InGaC3N6 (R3c)

This crystal was modelled from Ga2C3N6 (R-3c) by replacing 50% of the Ga by In in an ordered pattern.

How was it computed?
The geometry is from PBEsol (our DFT code, 420 eV cutoff) under symmetry constraints. Single-point runs followed with the hybrid HSE06@PBE (GPAW) and r2SCAN (our DFT code). Values from the machine-learned potential PET-MAD-S 1.6 follow a separate relaxation.

Computing times, on virtual CPUs of a shared Intel Xeon (Granite Rapids) server
Method | k-points | One run
PBEsol (our DFT code) | 4×4×4 | 94 s on 1 CPU
r2SCAN (our DFT code) | 4×4×4 | 73 s on 1 CPU
HSE06@PBE (GPAW) | 2×2×2 | not given
PET-MAD-S 1.6 | n/a | under 1 s on 1 CPU
One run is the wall time to compute the 22-atom cell from scratch, at fixed geometry with those k-points, plus any analysis of its bands, orbitals and charges, which differs between methods.

The formation energy's elemental references include diamond-cubic C.

What does the calculation predict?
Property | Method and value
Band gap (eV) | PBEsol gives 2.03, HSE06@PBE gives 3.18, r2SCAN gives 2.48
Formation energy (eV/atom) | PBEsol gives −0.003, PET-MAD-S 1.6 gives −0.107
Volume per atom (Å³) | PBEsol gives 12.72, PET-MAD-S 1.6 gives 12.52
Mean static permittivity | PBEsol gives 11.0
Bulk modulus (GPa) | PET-MAD-S 1.6 gives 82
Harmonic-mean electron mass (m_e) | r2SCAN gives 0.877

In PBEsol the gap is direct; the valence edge is mainly N p; the conduction edge is mainly N p and C p.

What is known of its stability?
At 0 K, PBEsol finds no imaginary vibration at the zone centre. Its PBEsol energy of mixing from Ga2C3N6 and In2C3N6 in the R-3c structure is +6 meV/atom.

Where are the atoms?
The crystal is trigonal, R3c (No. 161, hexagonal axes), with a = 5.852 Å, c = 28.303 Å. Its sites are C 18b (0.0197, 0.3145, 0.2498); N 18b (0.3089, 0.0417, 0.2079), 18b (0.3174, 0.2584, 0.1252); In 6a (0, 0, 0.3370); Ga 6a (0, 0, 0.1644). In has 6 N at 2.20 to 2.26 Å; Ga has 6 N at 2.04 to 2.10 Å.